Relaxed structures: Hg2Zn2S3Se

One point defect at a time was put into Hg2Zn2S3Se: S vacancy (site 1 of 3); S vacancy (site 3 of 3). The perfect cell has 32 atoms. Its lattice was held, and the atoms relaxed.

Hg2Zn2S3Se (Pm), relaxed in HSE06:
{"group": "Pm", "cell": {"a": 7.025, "b": 4.055, "c": 7.044, "beta": 109.4}, "sites": [["Hg", "1a", 0.4981, 0, 0.4953], ["Hg", "1b", 0.0001, 0.5, 0.5008], ["S", "1a", 0.3705, 0, 0.1094], ["S", "1a", 0.8814, 0, 0.646], ["S", "1b", 0.3822, 0.5, 0.646], ["Se", "1b", 0.8687, 0.5, 0.1076], ["Zn", "1a", 0.0092, 0, 0.997], ["Zn", "1b", 0.4898, 0.5, 0.998]]}

Hg2Zn2S3Se (Pm), relaxed in PBEsol:
{"group": "Pm", "cell": {"a": 6.946, "b": 4.01, "c": 6.981, "beta": 109.34}, "sites": [["Hg", "1a", 0.4972, 0, 0.4932], ["Hg", "1b", 0, 0.5, 0.5005], ["S", "1a", 0.3702, 0, 0.108], ["S", "1a", 0.8816, 0, 0.6481], ["S", "1b", 0.3831, 0.5, 0.648], ["Se", "1b", 0.8683, 0.5, 0.1063], ["Zn", "1a", 0.0098, 0, 0.9975], ["Zn", "1b", 0.4897, 0.5, 0.9985]]}

A neutral S vacancy (site 1 of 3) in Hg2Zn2S3Se (Pm), 32-atom cell, relaxed in HSE06:
31
Lattice="4.6838 0 6.645 -7.0246 8.1095 -0.0008 -7.0246 -8.1095 -0.0008" pbc="T T T"
Zn -3.573 2.027 0.595
Se -8.181 -6.082 0.745
S -4.741 -4.069 0.657
Se -8.201 -1.99 0.663
S -11.766 0.015 0.656
Se -8.23 2.027 0.671
Se -8.201 6.044 0.663
S -4.67 -0.015 0.776
S -4.67 4.07 0.776
Hg -1.239 -2.107 3.312
Hg -8.263 -1.948 3.311
Hg -8.175 2.027 3.308
Hg -4.991 -7.602 3.358
Hg -4.991 -4.562 3.358
Hg -4.578 -0.114 3.442
Hg -0.461 2.027 3.45
Hg -4.578 4.169 3.442
S -2.541 -4.108 4.191
S -5.852 -2.167 4.226
S 1.173 -1.887 4.227
S -9.565 0.053 4.19
S -2.143 0.12 4.23
S -5.813 2.027 4.214
S -2.143 3.935 4.23
Zn -2.314 -4.046 6.531
Zn -9.339 -0.009 6.531
Zn 1.099 -2.063 6.585
Zn -5.926 -1.992 6.584
Zn -2.251 0.039 6.576
Zn -5.989 2.027 6.56
Zn -2.251 4.016 6.576

A neutral S vacancy (site 1 of 3) in Hg2Zn2S3Se (Pm), 32-atom cell, relaxed in PBEsol:
31
Lattice="4.6322 0 6.588 -6.946 8.02 -0.0016 -6.946 -8.02 -0.0016" pbc="T T T"
Se -8.111 -1.969 0.647
Zn -3.535 2.005 0.558
Se -8.111 5.979 0.647
Se -8.086 -6.015 0.745
S -4.685 -4.023 0.653
S -11.631 0.013 0.652
S -4.619 -0.022 0.749
Se -8.142 2.005 0.661
S -4.619 4.032 0.749
Hg -4.952 -7.498 3.343
Hg -4.952 -4.532 3.343
Hg -1.223 -2.097 3.284
Hg -8.17 -1.913 3.282
Hg -8.08 2.005 3.287
Hg -4.516 -0.109 3.385
Hg -0.453 2.005 3.441
Hg -4.516 4.119 3.385
S -2.524 -4.064 4.17
S -5.779 -2.146 4.19
S 1.167 -1.864 4.191
S -9.47 0.054 4.168
S -2.11 0.123 4.2
S -5.74 2.005 4.189
S -2.11 3.887 4.2
Zn -2.282 -4.004 6.481
Zn -5.863 -1.963 6.521
Zn 1.083 -2.047 6.522
Zn -9.228 -0.006 6.48
Zn -2.227 0.037 6.519
Zn -5.924 2.005 6.509
Zn -2.227 3.973 6.519

A neutral S vacancy (site 1 of 3) in Hg2Zn2S3Se (Pm), 32-atom cell, relaxed in r2SCAN:
31
Lattice="4.6601 0 6.6525 -6.9879 8.0684 -0.0016 -6.9879 -8.0684 -0.0016" pbc="T T T"
Se -8.159 -1.98 0.642
Zn -3.555 2.017 0.587
Se -8.159 6.015 0.642
Se -8.141 -6.051 0.747
S -4.713 -4.047 0.653
S -11.701 0.012 0.651
Se -8.19 2.017 0.657
S -4.646 -0.016 0.757
S -4.646 4.05 0.757
Hg -1.238 -2.114 3.289
Hg -8.226 -1.921 3.288
Hg -8.121 2.017 3.293
Hg -4.979 -7.534 3.398
Hg -4.979 -4.568 3.398
Hg -4.543 -0.122 3.435
Hg -4.543 4.156 3.435
Hg -0.447 2.017 3.481
S -2.533 -4.09 4.217
S -5.823 -2.161 4.24
S 1.165 -1.873 4.241
S -9.521 0.056 4.216
S -2.121 0.121 4.248
S -5.776 2.017 4.234
S -2.121 3.913 4.248
Zn -2.293 -4.031 6.543
Zn -9.281 -0.003 6.541
Zn 1.085 -2.06 6.585
Zn -5.903 -1.974 6.583
Zn -2.237 0.039 6.579
Zn -5.966 2.017 6.566
Zn -2.237 3.996 6.579

A neutral S vacancy (site 3 of 3) in Hg2Zn2S3Se (Pm), 32-atom cell, relaxed in HSE06:
31
Lattice="4.6838 0 6.645 -7.0246 8.1095 -0.0008 -7.0246 -8.1095 -0.0008" pbc="T T T"
Zn 0.148 0 0.575
Se -8.175 -6.072 0.722
S -4.674 -4.018 0.682
Se -8.243 -2.023 0.681
S -4.709 0 0.693
Se -8.243 2.023 0.681
S -4.674 4.018 0.682
Se -8.175 6.072 0.722
S -11.634 0 0.754
Hg -4.763 -3.985 3.297
Hg -4.678 0 3.308
Hg -4.763 3.985 3.297
Hg -1.083 -2.126 3.399
Hg -8.527 -1.539 3.374
Hg -8.527 1.539 3.374
Hg -1.083 2.126 3.399
Hg -10.985 0 3.541
S -5.688 -6.198 4.234
S -2.344 -4.175 4.22
S -6.069 -1.978 4.194
S -2.312 0 4.21
S -6.069 1.978 4.194
S -2.344 4.175 4.22
S -5.688 6.198 4.234
Zn -5.948 -2.032 6.549
Zn -5.948 2.032 6.549
Zn -2.255 -4.026 6.57
Zn 1.097 -1.989 6.576
Zn -2.324 0 6.559
Zn 1.097 1.989 6.576
Zn -2.255 4.026 6.57

A neutral S vacancy (site 3 of 3) in Hg2Zn2S3Se (Pm), 32-atom cell, relaxed in PBEsol:
31
Lattice="4.6322 0 6.588 -6.946 8.02 -0.0016 -6.946 -8.02 -0.0016" pbc="T T T"
Zn 0.151 0 0.535
Se -8.085 -6 0.687
S -4.618 -3.974 0.666
Se -8.145 -2.003 0.687
S -4.658 0 0.685
Se -8.145 2.003 0.687
S -4.618 3.974 0.666
Se -8.085 6 0.687
S -11.493 0 0.754
Hg -4.706 -3.925 3.258
Hg -1.064 -2.1 3.348
Hg -4.626 0 3.281
Hg -1.064 2.1 3.348
Hg -4.706 3.925 3.258
Hg -8.453 -1.485 3.381
Hg -8.453 1.485 3.381
Hg -10.887 0 3.504
S -5.62 -6.129 4.204
S -2.31 -4.134 4.182
S -6.014 -1.957 4.174
S -2.28 0 4.184
S -6.014 1.957 4.174
S -2.31 4.134 4.182
S -5.62 6.129 4.204
Zn -2.225 -3.971 6.505
Zn -5.869 -2.01 6.5
Zn 1.08 -1.966 6.52
Zn -2.298 0 6.509
Zn -5.869 2.01 6.5
Zn 1.08 1.966 6.52
Zn -2.225 3.971 6.505

A neutral S vacancy (site 3 of 3) in Hg2Zn2S3Se (Pm), 32-atom cell, relaxed in r2SCAN:
31
Lattice="4.6601 0 6.6525 -6.9879 8.0684 -0.0016 -6.9879 -8.0684 -0.0016" pbc="T T T"
Zn 0.152 0 0.567
Se -8.132 -6.042 0.7
S -4.648 -3.998 0.66
Se -8.195 -2.017 0.689
S -11.57 0 0.749
S -4.687 0 0.68
Se -8.195 2.017 0.689
S -4.648 3.998 0.66
Se -8.132 6.042 0.7
Hg -4.741 -3.95 3.272
Hg -4.643 0 3.297
Hg -4.741 3.95 3.272
Hg -1.074 -2.124 3.384
Hg -8.498 -1.495 3.415
Hg -8.498 1.495 3.415
Hg -1.074 2.124 3.384
Hg -10.928 0 3.574
S -2.331 -4.159 4.233
S -6.044 -1.968 4.219
S -2.291 0 4.233
S -6.044 1.968 4.219
S -2.331 4.159 4.233
S 1.333 -1.901 4.253
S 1.333 1.901 4.253
Zn -2.246 -3.998 6.568
Zn -5.905 -2.018 6.56
Zn 1.09 -1.978 6.578
Zn -2.319 0 6.569
Zn -5.905 2.018 6.56
Zn 1.09 1.978 6.578
Zn -2.246 3.998 6.568
